Hexagonal TiVAlN from first principles

TiVAlN was built from TiTaAlN (P-6m2) by replacing Ta by V.

Our DFT code relaxed the cell in r2SCAN, with our DFT code's soft PAW datasets, plane waves to 500 eV, Gaussian smearing of 0.1 eV. A copy was also relaxed with the hybrid HSE06 (our DFT code) and PBEsol (our DFT code).

Computing times, on virtual CPUs of a shared AMD EPYC server
Method | k-points | One run
r2SCAN (our DFT code) | 13×13×3 | 37 s on 1 CPU
PBEsol (our DFT code) | 13×13×3 | 25 s on 1 CPU
MS-B86bl (VASP) | 13×13×3 | not given
MS2 (VASP) | 13×13×3 | not given
HSE06 (our DFT code) | 11×11×3 | 41 s on 4 CPUs
PBEsol+DMFT (w2dynamics) | 18×18×4 | not given
One run is the wall time to compute the 8-atom cell from scratch, at fixed geometry with those k-points, plus any analysis of its bands, orbitals and charges, which differs between methods. DMFT's k-points and times are for primitive cells, which can have fewer atoms, and one run covers its bands and all the iterations of its loop.

The resistivity is only the part that phonons cause in a perfect, ordered crystal, by the Boltzmann equation with harmonic phonons and no thermal expansion. In tests, half of 74 compounds measured 1.1 to 2 times r2SCAN's value, or 1.2 to 2.1 times PBEsol's, in part from their defects. A quarter measured more, carbides often several times as much, and a few about a third less than was computed. The mean over directions is the inverse of the mean conductivity, and is near a polycrystal's value. HSE06 tends to make a metal's bands too wide and its moments too large, so a GGA is often nearer to measurement.

{"space_group": "P-6m2 (No. 187)", "abc_angstrom": [2.908, 2.908, 13.386], "angles": [90, 90, 120], "sites": [["N", "2h", 0.3333, 0.6667, 0.2439], ["Al", "1e", 0.6667, 0.3333, 0], ["Al", "1b", 0, 0, 0.5], ["Ti", "2i", 0.6667, 0.3333, 0.3318], ["V", "2g", 0, 0, 0.1604]]}

Formation energy (eV/atom): r2SCAN gives −1.080, HSE06 gives −1.050, PBEsol gives −1.086
Volume per atom (Å³): r2SCAN gives 12.25, HSE06 gives 12.06, PBEsol gives 12.11
Resistivity from phonons at 300 K (mean over directions), in μΩ cm: r2SCAN gives 44.5, PBEsol gives 35.7
Bulk modulus (GPa): PBEsol gives 177

It has no band gap in r2SCAN, and the states at the Fermi level are mainly V d and Ti d. It has none in HSE06 either. Dynamical mean-field theory (PBEsol+DMFT in w2dynamics; U = 4.6 eV and J = 0.57 eV on Ti d; U = 5.8 eV and J = 0.64 eV on V d; a static U of 6 eV on N p) describes the paramagnet at 600 K. Such results depend on U and J, and some true Mott insulators stay metals. The paramagnet is a Fermi liquid. It has a mass enhancement of 1.3 and no large unscreened d moment.

At 0 K, r2SCAN finds no imaginary vibration in a supercell of 400 atoms.